Relaxed structures: Mg3Zn2O5

A uniaxial stress strained Mg3Zn2O5 along [1-100]. Positive strain is tensile. Indices refer to the conventional cell of the ordered crystal (R-3m). On the cubic axes of the simpler crystal in which Mg and Zn aren't told apart, [1-100] is of the type <211>. The atoms and the rest of the lattice relaxed, so that the only stress is the imposed one.

Mg3Zn2O5 (R-3m), -1% uniaxial strain along [1-100], relaxed in PBEsol:
{"group": "C2/m", "cell": {"a": 5.138, "b": 3.005, "c": 12.35, "beta": 97.8}, "sites": [["Mg", "2a", 0, 0, 0], ["Mg", "4i", 0.1006, 0.5, 0.8012], ["O", "2d", 0, 0.5, 0.5], ["O", "4i", 0.0976, 0, 0.2959], ["O", "4i", 0.1996, 0.5, 0.0993], ["Zn", "4i", 0.2004, 0, 0.6015]]}

Mg3Zn2O5 (R-3m), -2% uniaxial strain along [1-100], relaxed in PBEsol:
{"group": "C2/m", "cell": {"a": 5.086, "b": 3.015, "c": 12.37, "beta": 97.58}, "sites": [["Mg", "2a", 0, 0, 0], ["Mg", "4i", 0.1009, 0.5, 0.8013], ["O", "2d", 0, 0.5, 0.5], ["O", "4i", 0.0966, 0, 0.2957], ["O", "4i", 0.1994, 0.5, 0.0993], ["Zn", "4i", 0.2004, 0, 0.6016]]}

Mg3Zn2O5 (R-3m), -3% uniaxial strain along [1-100], relaxed in PBEsol:
{"group": "C2/m", "cell": {"a": 5.035, "b": 3.024, "c": 12.392, "beta": 97.41}, "sites": [["Mg", "2a", 0, 0, 0], ["Mg", "4i", 0.1011, 0.5, 0.8015], ["O", "2d", 0, 0.5, 0.5], ["O", "4i", 0.0957, 0, 0.2955], ["O", "4i", 0.1993, 0.5, 0.0992], ["Zn", "4i", 0.2003, 0, 0.6017]]}

Mg3Zn2O5 (R-3m), -3% uniaxial strain along [1-100], other dimensions held, relaxed in PBEsol:
{"group": "C2/m", "cell": {"a": 5.035, "b": 2.997, "c": 12.326, "beta": 97.83}, "sites": [["Mg", "2a", 0, 0, 0], ["Mg", "4i", 0.1002, 0.5, 0.8016], ["O", "2d", 0, 0.5, 0.5], ["O", "4i", 0.0976, 0, 0.2954], ["O", "4i", 0.1997, 0.5, 0.0991], ["Zn", "4i", 0.2, 0, 0.6018]]}
